Relaxed structures from a DFT study of Mo on Al's site in Y3Al5O12 (Ia-3d)

They can include metastable forms and reference structures, such as a clean host or a free molecule. Learned potentials proposed many of the starting structures, and made any amorphous part.

A periodic cell (Al39MoO96Y24, charge -1, atomic moments summing to 2 μB), relaxed in r2SCAN:
160
Lattice="0 0 -12.0104 0 12.0104 0 12.0104 0 0" pbc="T T T"
Al 8.879 1.573 -11.987
Y 9.01 4.537 -12.005
Al 6.001 6.012 -12.008
Al 9.001 7.522 -12.001
O 5.391 1.796 -11.643
O 6.594 4.231 -11.629
O 0.649 7.751 -11.629
O 11.294 10.028 -11.483
O 7.75 0.381 -11.362
O 4.213 5.638 -11.411
O 10.226 6.399 -11.393
O 1.891 11.612 -11.328
O 9.571 2.662 -10.786
O 2.414 3.374 -10.787
O 8.409 8.648 -10.784
O 3.632 9.348 -10.79
Al 5.991 3.011 -10.508
Y 12.005 3.004 -10.514
Y 6.027 9.012 -10.514
Al 0.024 8.879 -10.437
O 0.366 5.392 -10.214
O 6.369 6.617 -10.22
O 5.612 11.395 -10.225
O 11.612 0.683 -10.119
O 3.374 1.223 -9.597
O 8.631 4.801 -9.602
O 2.632 7.209 -9.601
O 9.377 10.798 -9.569
O 7.208 2.409 -9.379
O 4.787 3.618 -9.371
O 10.802 8.334 -9.303
O 1.225 9.571 -9.349
Al 3.004 3.005 -9.006
Al 8.996 3.008 -8.998
Al 1.502 5.992 -8.999
Y 4.5 6.01 -9.015
Al 7.497 6.012 -9.003
Y 10.503 5.999 -8.989
Al 3.013 8.996 -9.002
Al 9.014 9.009 -9.004
Y 1.497 12.006 -9.008
Al 4.497 12.008 -9.005
Y 7.501 11.997 -9.02
Al 10.49 0.001 -8.95
O 1.223 2.414 -8.637
O 10.788 3.608 -8.639
O 4.794 8.396 -8.633
O 7.219 9.611 -8.63
O 9.347 1.22 -8.379
O 2.639 4.787 -8.393
O 8.622 7.222 -8.388
O 3.371 10.789 -8.402
O 5.638 0.599 -7.797
O 6.364 5.398 -7.796
O 0.381 6.595 -7.779
O 11.648 11.385 -7.771
Y 6.009 2.995 -7.51
Al 12.007 3.005 -7.514
Y 0.006 9.011 -7.474
Al 6.005 9.004 -7.504
O 3.617 2.639 -7.223
O 8.395 3.377 -7.216
O 2.408 8.631 -7.209
O 9.611 9.373 -7.208
O 1.796 0.367 -6.619
O 10.222 5.637 -6.609
O 4.215 6.365 -6.612
O 7.792 11.637 -6.603
O 11.395 1.785 -6.398
O 0.599 4.214 -6.373
O 6.601 7.786 -6.375
O 5.401 10.222 -6.374
Al 6.012 0.002 -6.01
Al 12.007 0.001 -6.001
Al 3.011 1.502 -6.019
Y 9.012 1.496 -5.983
Y 2.995 4.5 -6.001
Al 9.003 4.506 -6.005
Al 0.002 6.001 -5.998
Al 6.001 6.002 -6.009
Al 3.007 7.498 -5.998
Y 9.003 7.507 -6.005
Y 3.021 10.503 -6.012
Al 9.004 10.505 -5.996
O 6.616 1.79 -5.641
O 5.398 4.215 -5.646
O 11.419 7.789 -5.631
O 0.618 10.226 -5.612
O 4.231 0.382 -5.416
O 7.786 5.635 -5.409
O 1.79 6.37 -5.394
O 10.224 11.632 -5.403
O 2.409 2.632 -4.801
O 9.612 3.381 -4.792
O 3.623 8.623 -4.789
O 8.376 9.364 -4.802
Al 6.012 3.008 -4.513
Y 11.997 2.991 -4.509
Al 0.009 9.002 -4.488
Y 6.005 9.004 -4.504
O 0.382 0.649 -4.259
O 11.637 5.408 -4.218
O 5.636 6.601 -4.224
O 6.379 11.42 -4.222
O 2.707 10.803 -3.677
O 8.648 1.226 -3.601
O 3.377 4.795 -3.615
O 9.363 7.208 -3.634
O 4.801 2.409 -3.38
O 7.222 3.622 -3.389
O 1.226 8.41 -3.363
O 10.764 9.574 -3.404
Al 1.573 0.024 -3.131
Y 4.537 0.006 -3
Al 7.522 0.01 -3.009
Al 3.008 3.013 -3.014
Al 9.009 3.006 -2.997
Y 1.496 6.027 -2.999
Al 4.506 6.005 -3.007
Y 7.506 6.005 -3.007
Al 10.505 6.015 -3.006
Al 3.006 9.014 -3.001
Al 8.993 8.994 -3.017
Y 10.533 11.946 -2.937
O 1.22 3.631 -2.662
O 10.797 2.442 -2.632
O 7.208 8.376 -2.647
O 4.803 9.612 -2.638
O 2.662 1.225 -2.438
O 9.372 4.803 -2.399
O 3.38 7.219 -2.399
O 8.605 10.765 -2.436
O 0.527 11.294 -1.982
O 6.399 0.618 -1.785
O 5.636 5.401 -1.789
O 11.631 6.608 -1.787
Y 5.998 3.022 -1.507
Al 0.001 3.061 -1.52
Al 6.015 9.004 -1.506
Y 11.945 9.073 -1.477
O 8.333 2.708 -1.208
O 3.608 3.372 -1.222
O 9.574 8.606 -1.245
O 2.442 9.378 -1.213
O 10.028 0.527 -0.716
O 1.785 5.613 -0.615
O 7.788 6.379 -0.591
O 4.24 11.648 -0.625
O 0.683 1.892 -0.398
O 11.384 4.24 -0.363
O 5.408 7.792 -0.373
O 6.607 10.224 -0.379
Y 9.073 10.533 -0.065
Mo 11.928 11.928 -0.083
Y 3.003 1.497 -0.004
Al 3.005 4.497 -0.003
Al 0.001 6.009 -0.003
Y 2.991 7.502 -0.013
Al 3.061 10.49 0.001
Al 6.009 12.008 0.001

A periodic cell (Al39MoO96Y24, charge -2, atomic moments summing to 1 μB), relaxed in r2SCAN:
160
Lattice="0 0 -12.0104 0 12.0104 0 12.0104 0 0" pbc="T T T"
Al 8.868 1.576 -11.992
Y 9.02 4.542 -12.007
Al 6.008 6.012 -12.005
Al 9.013 7.54 -11.997
Al 3.055 10.492 -12.002
Al 6.007 12.008 -12.006
O 5.394 1.797 -11.647
O 6.594 4.232 -11.627
O 0.689 7.738 -11.609
O 4.217 5.634 -11.408
O 10.234 6.405 -11.388
O 11.142 9.92 -11.391
O 7.745 0.392 -11.343
O 1.891 11.604 -11.311
O 9.559 2.661 -10.786
O 2.416 3.365 -10.796
O 8.395 8.635 -10.764
O 3.629 9.342 -10.787
Y 11.987 2.938 -10.54
Al 5.991 3.008 -10.512
Y 6.033 9.012 -10.515
Al 0.008 8.833 -10.418
O 0.366 5.384 -10.212
O 6.366 6.611 -10.215
O 5.611 11.392 -10.222
O 11.604 0.659 -10.118
O 3.37 1.218 -9.596
O 8.631 4.803 -9.604
O 2.64 7.199 -9.59
O 9.355 10.792 -9.523
O 7.204 2.414 -9.372
O 4.785 3.615 -9.377
O 10.801 8.294 -9.256
O 1.216 9.553 -9.345
Al 3 2.996 -9.017
Al 8.994 3.007 -9
Al 1.501 5.981 -9.002
Y 4.5 6.002 -9.011
Al 7.498 6.011 -9.002
Y 10.508 5.987 -8.984
Al 3.008 8.989 -9.003
Al 9.008 9.002 -8.995
Y 1.483 11.989 -9.037
Al 4.492 12.005 -9.007
Y 7.5 11.997 -9.016
Al 10.489 12.002 -8.947
O 1.219 2.409 -8.647
O 10.782 3.602 -8.643
O 4.791 8.39 -8.63
O 7.209 9.608 -8.623
O 9.345 1.221 -8.38
O 2.64 4.779 -8.397
O 8.615 7.214 -8.373
O 3.372 10.779 -8.407
O 5.632 0.6 -7.797
O 6.366 5.397 -7.793
O 0.391 6.585 -7.772
O 11.647 11.372 -7.766
Y 6.002 3.001 -7.513
Al 12.008 3.005 -7.525
Y 0.006 9.008 -7.458
Al 5.999 9.001 -7.502
O 3.619 2.639 -7.232
O 8.394 3.382 -7.218
O 2.408 8.632 -7.203
O 9.61 9.367 -7.194
O 1.802 0.365 -6.628
O 10.226 5.639 -6.605
O 4.218 6.368 -6.611
O 7.789 11.638 -6.597
O 11.387 1.79 -6.412
O 0.604 4.213 -6.382
O 6.597 7.786 -6.372
O 5.403 10.223 -6.372
Al 6.013 0.006 -6.009
Al 12.008 0.006 -6.011
Al 3.013 1.503 -6.03
Y 9.015 1.497 -5.985
Y 3.001 4.502 -6.009
Al 9.006 4.509 -6.008
Al 0.008 6.005 -5.996
Al 6.004 6.003 -6.007
Al 3.009 7.499 -5.995
Y 9.01 7.511 -5.997
Y 3.026 10.505 -6.017
Al 9.005 10.508 -5.99
O 6.617 1.796 -5.647
O 5.401 4.217 -5.644
O 11.428 7.793 -5.616
O 0.62 10.231 -5.597
O 4.236 0.388 -5.424
O 7.789 5.637 -5.412
O 1.796 6.366 -5.396
O 10.225 11.639 -5.411
O 2.421 2.64 -4.814
O 9.614 3.384 -4.799
O 3.635 8.621 -4.792
O 8.376 9.364 -4.801
Al 6.02 3.011 -4.514
Y 11.999 3.001 -4.515
Al 0.015 9.008 -4.457
Y 6.013 9.007 -4.5
O 0.394 0.687 -4.299
O 11.639 5.413 -4.223
O 5.64 6.597 -4.223
O 6.385 11.428 -4.222
O 2.73 10.81 -3.702
O 8.645 1.241 -3.61
O 3.382 4.797 -3.619
O 9.369 7.207 -3.634
O 4.813 2.413 -3.381
O 7.225 3.63 -3.391
O 1.249 8.404 -3.365
O 10.764 9.587 -3.393
Al 1.592 0.049 -3.188
Y 4.546 0.005 -2.999
Al 7.535 0.016 -3.007
Al 3.015 3.02 -3.022
Al 9.014 3.011 -3.001
Y 1.491 6.042 -2.989
Al 4.51 6.003 -3.005
Y 7.515 6.012 -3.001
Al 10.513 6.018 -2.998
Al 3.01 9.014 -3.005
Al 9.008 9.001 -3.003
Y 10.554 11.953 -2.917
O 1.226 3.628 -2.67
O 10.8 2.46 -2.644
O 7.205 8.375 -2.648
O 4.812 9.616 -2.644
O 2.68 1.233 -2.468
O 9.37 4.808 -2.4
O 3.39 7.217 -2.396
O 8.61 10.768 -2.449
O 0.556 11.312 -2.073
O 6.406 0.62 -1.782
O 5.643 5.403 -1.787
O 11.641 6.569 -1.776
Al 0.012 3.045 -1.521
Y 5.999 3.023 -1.505
Al 6.018 9.007 -1.503
Y 11.987 9.222 -1.404
O 8.326 2.72 -1.21
O 3.613 3.375 -1.23
O 9.553 8.616 -1.25
O 2.477 9.382 -1.222
O 10.007 0.561 -0.756
O 1.795 5.607 -0.619
O 7.797 6.383 -0.584
O 4.234 11.651 -0.631
O 0.699 1.868 -0.42
O 11.383 4.221 -0.359
O 5.418 7.788 -0.373
O 6.59 10.229 -0.374
Y 9.114 10.554 -0.052
Mo 11.873 11.801 -0.139
Y 2.961 1.482 -0.029
Al 3.009 4.491 -0.004
Al 0.009 6.005 -0.005
Y 2.992 7.502 -0.016

A periodic cell (Al39MoO96Y24, atomic moments summing to 2.8 μB), relaxed in r2SCAN:
160
Lattice="0 0 -12.0104 0 12.0104 0 12.0104 0 0" pbc="T T T"
Y 3.044 1.513 -11.986
Y 9.009 4.513 -12.006
Al 3.068 10.492 -12.006
O 5.401 1.794 -11.639
O 6.606 4.222 -11.638
O 0.629 7.765 -11.643
O 11.295 10.075 -11.636
O 7.765 0.367 -11.383
O 4.22 5.639 -11.409
O 10.226 6.39 -11.4
O 1.936 11.635 -11.295
O 9.601 2.624 -10.803
O 2.429 3.389 -10.774
O 8.401 8.639 -10.792
O 3.638 9.349 -10.793
Y 0.024 3.044 -10.497
Al 6.005 3.011 -10.505
Al 12.006 8.943 -10.493
Y 6.006 8.997 -10.504
O 0.371 5.401 -10.216
O 6.375 6.611 -10.221
O 5.621 11.399 -10.225
O 11.636 0.716 -10.075
O 3.389 1.236 -9.582
O 8.639 4.79 -9.614
O 2.633 7.218 -9.61
O 9.386 10.803 -9.601
O 7.219 2.4 -9.378
O 4.801 3.623 -9.369
O 1.207 9.6 -9.386
O 10.793 8.373 -9.349
Y 1.512 0.024 -8.967
Al 4.504 -0.001 -9.002
Al 3.018 3.017 -8.993
Al 9.005 3.001 -9.008
Al 1.505 6.005 -8.999
Y 4.506 6.008 -9.002
Al 7.505 6.003 -9.006
Y 10.505 6.005 -8.996
Al 3.002 9.005 -9.009
Al 9.01 9.008 -9.005
Y 7.497 12.006 -9.009
Al 10.493 0.004 -8.943
O 1.237 2.428 -8.622
O 10.792 3.609 -8.639
O 4.791 8.399 -8.631
O 7.221 9.614 -8.638
O 9.349 1.217 -8.373
O 2.642 4.8 -8.388
O 8.632 7.219 -8.399
O 3.371 10.792 -8.401
O 5.64 0.601 -7.791
O 6.375 5.401 -7.791
O 0.372 6.606 -7.788
O 11.643 11.382 -7.765
Al 0 3.008 -7.507
Y 6.008 3.007 -7.505
Y 0.004 9.009 -7.497
Al 6.008 9.007 -7.505
O 3.623 2.641 -7.21
O 8.399 3.379 -7.219
O 2.397 8.638 -7.221
O 9.61 9.378 -7.219
O 1.794 0.371 -6.61
O 10.222 5.636 -6.61
O 4.22 6.376 -6.609
O 7.789 11.638 -6.606
O 11.4 1.785 -6.39
O 0.602 4.22 -6.371
O 6.609 7.791 -6.375
O 5.4 10.221 -6.374
Al 0 0 -6.005
Al 6.005 0 -6.005
Al 3.011 1.505 -6.006
Y 8.997 1.506 -6.005
Y 3.008 4.505 -6.002
Al 9.007 4.505 -6.003
Al 0 6.005 -6.005
Al 6.005 6.005 -6.005
Al 3.004 7.505 -6.007
Y 9.003 7.505 -6.008
Y 3.014 10.504 -6.005
Al 8.999 10.505 -6.005
O 6.611 1.789 -5.636
O 5.402 4.22 -5.635
O 11.409 7.791 -5.639
O 0.611 10.225 -5.621
O 4.222 0.372 -5.404
O 7.791 5.635 -5.402
O 1.789 6.374 -5.4
O 10.216 11.639 -5.401
O 2.401 2.632 -4.792
O 9.614 3.372 -4.79
O 3.612 8.632 -4.791
O 8.388 9.369 -4.8
Al 6.003 3.004 -4.505
Y 12.006 3.001 -4.513
Al 0.001 9.002 -4.503
Y 6.002 9.003 -4.505
O 0.368 0.628 -4.245
O 11.639 5.404 -4.222
O 5.635 6.609 -4.22
O 6.371 11.409 -4.22
O 8.64 1.218 -3.609
O 3.379 4.791 -3.611
O 9.369 7.21 -3.623
O 2.662 10.793 -3.637
O 4.79 2.397 -3.373
O 7.22 3.611 -3.379
O 1.219 8.401 -3.371
O 10.774 9.582 -3.389
Al 1.518 12.006 -3.068
Y 4.514 0.005 -3.001
Al 7.507 0.001 -3.009
Al 3.001 3.002 -3.005
Al 9.008 3.005 -3.001
Y 1.506 6.005 -3.014
Al 4.506 6.007 -3.004
Y 7.505 6.002 -3.008
Al 10.505 6.005 -3.011
Al 3.006 9.009 -3.002
Al 8.993 8.993 -3.017
Y 10.498 11.986 -3.043
O 1.218 3.637 -2.661
O 10.803 2.41 -2.624
O 7.21 8.388 -2.642
O 4.792 9.61 -2.632
O 2.624 1.207 -2.409
O 9.377 4.792 -2.401
O 3.372 7.22 -2.397
O 8.622 10.774 -2.428
O 0.375 11.294 -1.936
O 6.39 0.611 -1.785
O 5.636 5.399 -1.789
O 11.64 6.609 -1.794
Y 6.005 3.014 -1.506
Al 0.004 3.068 -1.518
Al 6.006 8.999 -1.505
Y 11.987 8.966 -1.512
O 8.373 2.661 -1.217
O 3.609 3.371 -1.219
O 9.582 8.621 -1.237
O 2.41 9.386 -1.207
O 10.075 0.375 -0.715
O 1.785 5.62 -0.611
O 7.791 6.371 -0.602
O 4.245 11.643 -0.628
O 0.716 1.936 -0.375
O 11.382 4.245 -0.368
O 5.404 7.788 -0.372
O 6.61 10.216 -0.371
Mo 0 0 0
Al 6.005 0 0
Al 8.943 1.518 -0.004
Al 3.009 4.503 -0.001
Al 0 6.005 0
Al 6.005 6.005 0
Y 3.002 7.497 -0.004
Al 9.002 7.507 0.001
Y 8.967 10.497 -0.024

A periodic cell (Al39MoO96Y24, charge +2, atomic moments summing to 0.9 μB), relaxed in r2SCAN:
160
Lattice="0 0 -12.0104 0 12.0104 0 12.0104 0 0" pbc="T T T"
Y 3.107 1.529 -11.991
Al 8.945 1.539 -11.982
Al 2.999 4.509 -12.009
Y 8.999 4.518 -12.006
O 5.401 1.793 -11.64
O 6.619 4.221 -11.642
O 0.605 7.783 -11.648
O 11.437 10.195 -11.611
O 7.782 0.364 -11.406
O 4.216 5.633 -11.406
O 10.231 6.378 -11.408
O 1.828 11.617 -11.414
O 9.638 2.626 -10.789
O 2.381 3.362 -10.804
O 8.401 8.642 -10.806
O 3.619 9.369 -10.797
Al 6.011 3.014 -10.507
Y 0.014 3.1 -10.477
Al 0.034 8.94 -10.467
Y 5.998 8.989 -10.5
O 11.625 0.591 -10.176
O 0.37 5.4 -10.217
O 6.373 6.612 -10.224
O 5.633 11.407 -10.23
O 3.368 1.21 -9.625
O 8.644 4.789 -9.614
O 2.624 7.228 -9.615
O 9.386 10.789 -9.639
O 7.229 2.396 -9.388
O 4.785 3.602 -9.384
O 10.797 8.393 -9.371
O 1.224 9.635 -9.382
Al 4.511 0.001 -9.011
Al 3.008 3.007 -9.003
Al 9.005 3.007 -9.002
Al 1.504 6.011 -8.997
Y 4.503 6.006 -9.005
Al 7.503 6.001 -9.008
Y 10.5 6.013 -8.988
Al 3.01 9.005 -9.002
Al 9.004 9.003 -9.006
Y 7.494 12.006 -8.999
Y 1.532 0.018 -8.907
Al 10.472 11.983 -8.943
O 1.21 2.388 -8.644
O 10.805 3.611 -8.64
O 4.791 8.406 -8.633
O 7.222 9.614 -8.643
O 9.369 1.214 -8.392
O 2.629 4.785 -8.409
O 8.635 7.221 -8.408
O 3.371 10.804 -8.4
O 5.635 0.604 -7.795
O 6.372 5.395 -7.794
O 0.369 6.617 -7.79
O 11.647 11.404 -7.781
Al 0.002 3 -7.5
Y 6.007 3.004 -7.509
Y 0.005 9 -7.492
Al 6.011 9.008 -7.502
O 3.603 2.628 -7.225
O 8.407 3.377 -7.221
O 2.398 8.642 -7.22
O 9.615 9.387 -7.229
O 1.794 0.37 -6.609
O 10.225 5.637 -6.612
O 4.218 6.371 -6.615
O 7.79 11.641 -6.617
O 11.408 1.78 -6.379
O 0.606 4.216 -6.376
O 6.616 7.793 -6.372
O 5.4 10.223 -6.373
Al 0.001 0 -6.005
Al 6.006 0 -6.005
Al 3.014 1.504 -5.999
Y 8.989 1.51 -6.013
Y 3.006 4.502 -6.004
Al 9.009 4.508 -6.001
Al 0.001 6.005 -6.005
Al 6.006 6.005 -6.005
Al 3.004 7.502 -6.009
Y 9.006 7.508 -6.007
Y 3.023 10.5 -5.998
Al 8.997 10.506 -6.011
O 6.612 1.787 -5.638
O 5.396 4.217 -5.638
O 11.406 7.794 -5.634
O 0.604 10.23 -5.631
O 4.222 0.369 -5.393
O 7.794 5.638 -5.396
O 1.788 6.372 -5.399
O 10.218 11.64 -5.401
O 2.397 2.623 -4.781
O 9.615 3.368 -4.79
O 3.605 8.633 -4.789
O 8.408 9.382 -4.785
Al 6.001 3.002 -4.509
Y 12.007 3.01 -4.518
Al -0.001 9.01 -4.51
Y 6.005 9.005 -4.502
O 0.365 0.606 -4.23
O 11.643 5.392 -4.221
O 5.64 6.614 -4.217
O 6.376 11.406 -4.216
O 8.641 1.205 -3.611
O 3.377 4.788 -3.603
O 9.383 7.225 -3.602
O 2.643 10.796 -3.619
O 4.79 2.396 -3.368
O 7.221 3.603 -3.377
O 1.206 8.399 -3.37
O 10.802 9.623 -3.367
Al 1.54 0.027 -3.067
Y 10.48 11.992 -3.103
Y 4.517 0.004 -3.012
Al 3.008 3.007 -3.004
Al 9.002 3.005 -3.008
Y 1.512 5.997 -3.022
Al 4.51 6.008 -3.002
Y 7.51 6.003 -3.005
Al 10.508 5.999 -3.014
Al 3.007 9.002 -3.008
Al 9.004 9.003 -3.008
Al 7.501 12.009 -3
O 10.787 2.374 -2.628
O 1.215 3.616 -2.639
O 7.227 8.408 -2.627
O 4.783 9.614 -2.623
O 2.626 1.221 -2.371
O 9.388 4.782 -2.396
O 3.369 7.221 -2.397
O 8.644 10.8 -2.386
O 6.379 0.603 -1.781
O 5.639 5.398 -1.787
O 11.642 6.61 -1.793
O 0.388 11.419 -1.835
Y 6.014 3.021 -1.511
Al 11.978 3.069 -1.543
Y 11.997 8.909 -1.534
Al 6 8.996 -1.504
O 8.393 2.641 -1.214
O 3.611 3.368 -1.205
O 9.63 8.648 -1.206
O 2.374 9.383 -1.222
O 10.184 0.393 -0.597
O 1.781 5.632 -0.603
O 7.796 6.377 -0.605
O 4.23 11.645 -0.605
O 0.575 1.814 -0.4
O 11.407 4.227 -0.362
O 5.394 7.789 -0.369
O 6.611 10.217 -0.37
Mo 0.001 0 0
Al 6.006 0 0
Al 0.001 6.005 0
Al 6.006 6.005 0
Y 3.013 7.492 -0.005
Al 9.013 7.501 -0.001
Al 3.067 10.47 -0.029
Y 8.905 10.481 -0.019

A periodic cell (Al19MoO48Y12, charge +3), relaxed in HSE06:
80
Lattice="6.0052 6.0052 -6.0052 6.0052 6.0052 6.0052 6.0052 -6.0052 -6.0052" pbc="T T T"
O 11.631 0.545 -10.237
Al 10.469 -0.035 -8.939
O 13.215 2.383 -8.648
O 9.373 1.214 -8.401
Al 12.003 2.982 -7.5
O 8.374 3.38 -7.227
O 7.785 -0.359 -6.619
O 6.552 -4.23 -6.387
O 11.4 1.779 -6.365
O 12.613 4.205 -6.375
Al 8.989 -1.492 -6.016
Y 9 1.494 -6.023
Al 9.079 4.463 -6.042
Y 14.873 4.454 -6.023
O 6.601 1.788 -5.653
O 7.781 5.624 -5.461
O 10.212 -0.368 -5.405
O 13.799 6.359 -5.412
O 8.389 -2.639 -4.803
O 14.4 2.626 -4.796
O 9.618 3.364 -4.796
Y 6.023 -2.86 -4.46
Al 6.042 2.933 -4.464
Y 11.997 2.995 -4.507
O 6.374 -0.6 -4.206
O 12.368 0.595 -4.219
O 11.652 5.394 -4.227
O 8.632 1.211 -3.619
O 15.393 4.785 -3.639
O 9.372 7.21 -3.626
O 4.794 2.394 -3.367
O 7.228 3.638 -3.383
O 13.223 8.393 -3.383
Y 10.463 -0.016 -3.145
Al 3.004 -3.002 -3.004
Y 4.506 0.015 -2.997
Al 7.5 0.01 -2.984
Al 3.004 3.003 -3.004
Al 9.01 3.003 -3.004
Al 10.517 5.996 -3.025
Y 13.508 5.991 -3.012
Y 7.56 6.022 -2.863
O 4.797 -2.389 -2.627
O 10.791 2.367 -2.626
O 13.224 3.612 -2.641
O 8.646 -1.203 -2.384
O 2.626 1.222 -2.369
O 9.387 4.794 -2.389
O 6.365 0.612 -1.781
O 5.653 5.411 -1.789
O 11.642 6.607 -1.803
Y 11.995 8.866 -1.555
Y 6.022 3.012 -1.5
Al 11.977 3.072 -1.544
O 8.4 2.639 -1.214
O 3.618 3.38 -1.211
O 9.63 8.647 -1.206
O 4.219 -0.354 -0.598
O 7.807 6.375 -0.603
O 10.237 0.38 -0.548
O 11.416 4.218 -0.356
Mo 0.002 0.001 -0.003
Al 6.006 0.001 -0.001
Y 3.144 1.549 0.016
Al 8.94 1.542 0.033
Y 9.018 4.51 0.014
Al 6.007 6.005 -0.001
Al 12.011 6.005 -0.002
Al 9.03 7.501 0.007
O 5.405 1.802 0.366
O 6.618 4.226 0.357
O 11.467 10.235 0.378
O 10.232 6.366 0.61
O 9.645 2.623 1.219
Al 6.016 3.024 1.493
O 8.646 4.791 2.392
O 4.802 3.625 2.638
Al 7.55 6.04 2.931
Al 3.004 3.003 3.001
O 6.389 5.46 4.229

A periodic cell (Al19MoO48Y12, charge +2, net moment 1 μB), relaxed in HSE06:
80
Lattice="6.0052 6.0052 -6.0052 6.0052 6.0052 6.0052 6.0052 -6.0052 -6.0052" pbc="T T T"
O 11.637 0.581 -10.19
Al 10.479 -0.026 -8.954
O 13.224 2.393 -8.649
O 9.366 1.209 -8.4
Al 12.008 2.987 -7.509
O 8.388 3.373 -7.232
O 7.788 -0.368 -6.621
O 6.576 -4.197 -6.401
O 11.404 1.781 -6.378
O 12.618 4.205 -6.378
Al 8.996 -1.498 -6.017
Y 9.002 1.493 -6.025
Al 9.069 4.467 -6.038
Y 14.909 4.47 -6.03
O 6.611 1.781 -5.654
O 10.214 -0.369 -5.407
O 7.826 5.619 -5.426
O 13.794 6.363 -5.409
O 8.395 -2.641 -4.805
O 14.407 2.632 -4.803
O 9.624 3.355 -4.804
Y 6.022 -2.903 -4.479
Al 6.037 2.938 -4.474
Y 12 2.992 -4.511
O 6.373 -0.606 -4.213
O 12.374 0.604 -4.232
O 11.646 5.395 -4.231
O 8.637 1.208 -3.619
O 15.39 4.785 -3.631
O 9.377 7.215 -3.621
O 4.799 2.388 -3.364
O 7.228 3.622 -3.38
O 13.222 8.398 -3.383
Y 10.479 -0.019 -3.115
Y 4.504 0.012 -3.002
Al 7.504 0.004 -2.996
Al 9.011 3.001 -3.009
Al 10.515 5.998 -3.023
Y 13.508 5.992 -3.017
Y 7.547 6.022 -2.904
O 13.224 3.616 -2.651
O 4.8 -2.396 -2.638
O 10.792 2.379 -2.637
O 8.644 -1.212 -2.399
O 2.63 1.219 -2.386
O 9.384 4.793 -2.4
O 6.373 0.605 -1.789
O 5.649 5.4 -1.787
O 11.645 6.608 -1.806
Y 6.02 3.011 -1.5
Al 11.984 3.064 -1.545
Y 11.997 8.903 -1.545
O 8.396 2.644 -1.216
O 3.613 3.373 -1.215
O 9.625 8.646 -1.214
O 4.227 -0.363 -0.611
O 10.194 0.381 -0.594
O 7.807 6.374 -0.611
O 11.409 4.221 -0.365
Al 6.007 -0.002 -0.006
Y 3.113 1.531 0.011
Al 8.951 1.533 0.019
Y 9.018 4.508 0.005
Al 6.009 6.004 -0.006
Al 12.012 6.004 -0.008
Al 9.026 7.503 -0.001
O 5.402 1.796 0.359
O 6.618 4.223 0.361
O 11.446 10.199 0.381
O 10.232 6.371 0.603
O 9.633 2.627 1.212
Al 6.012 3.015 1.488
O 8.655 4.791 2.38
O 4.797 3.612 2.628
Al 7.544 6.029 2.935
Al 3.006 3.001 2.995
Al 9.01 3.001 2.995
Al 9.01 9.007 2.996
O 6.386 5.42 4.171
Mo 6.008 6.005 5.997

A periodic cell (Al19MoO48Y12, charge +1, net moment 2 μB), relaxed in HSE06:
80
Lattice="6.0052 6.0052 -6.0052 6.0052 6.0052 6.0052 6.0052 -6.0052 -6.0052" pbc="T T T"
O 11.646 0.67 -10.111
Al 10.491 -0.002 -8.95
O 13.235 2.412 -8.629
O 9.352 1.213 -8.381
Al 12.008 2.997 -7.504
O 8.401 3.377 -7.221
O 7.789 -0.373 -6.612
O 6.633 -4.15 -6.384
O 11.403 1.784 -6.382
O 12.617 4.208 -6.368
Al 8.999 -1.501 -6.008
Al 6.007 0 -6.007
Y 8.998 1.5 -6.014
Al 9.065 4.48 -6.023
Y 14.941 4.487 -6.024
O 6.618 1.78 -5.647
O 10.213 -0.367 -5.401
O 7.854 5.624 -5.38
O 13.787 6.367 -5.396
O 8.404 -2.637 -4.793
O 14.414 2.639 -4.801
O 9.629 3.358 -4.796
Y 6.018 -2.946 -4.477
Al 6.016 2.947 -4.481
Y 12.001 2.99 -4.509
O 6.373 -0.602 -4.209
O 12.379 0.62 -4.243
O 11.64 5.401 -4.224
O 8.641 1.212 -3.611
O 15.395 4.795 -3.611
O 9.374 7.217 -3.608
O 4.794 2.38 -3.353
O 7.217 3.613 -3.379
O 13.222 8.402 -3.376
Y 10.497 -0.024 -3.081
Al 3.004 -3.003 -3.004
Y 4.506 0.008 -2.996
Al 7.508 0.004 -2.996
Al 3.004 3.003 -3.005
Al 9.009 3.003 -3.004
Al 10.511 6.001 -3.012
Y 13.514 5.996 -3.013
Y 7.518 6.031 -2.93
O 13.224 3.625 -2.657
O 4.795 -2.396 -2.632
O 10.801 2.394 -2.63
O 8.645 -1.212 -2.4
O 2.624 1.21 -2.398
O 9.376 4.794 -2.398
O 6.379 0.605 -1.785
O 5.639 5.385 -1.766
O 11.647 6.607 -1.8
Y 6.016 3.014 -1.501
Al 12.003 3.059 -1.529
Y 12.001 8.953 -1.528
O 8.389 2.65 -1.212
O 3.604 3.366 -1.209
O 9.615 8.642 -1.215
O 4.231 -0.361 -0.612
O 10.165 0.382 -0.63
O 7.805 6.371 -0.609
O 11.402 4.226 -0.361
Mo 0.001 0 -0.001
Al 6.007 0 -0.002
Y 3.078 1.521 0.015
Al 8.953 1.526 0.014
Y 9.022 4.506 0.007
Al 6.006 6.005 -0.002
Al 9.02 7.505 0
O 5.402 1.797 0.36
O 6.616 4.222 0.373
O 11.384 10.157 0.375
O 10.23 6.378 0.604
O 9.617 2.629 1.212
Al 6.011 3.009 1.495
O 8.665 4.793 2.373
O 4.784 3.593 2.622
Al 7.527 6.008 2.941
Al 3.004 3.003 3.001
O 6.371 5.336 4.101
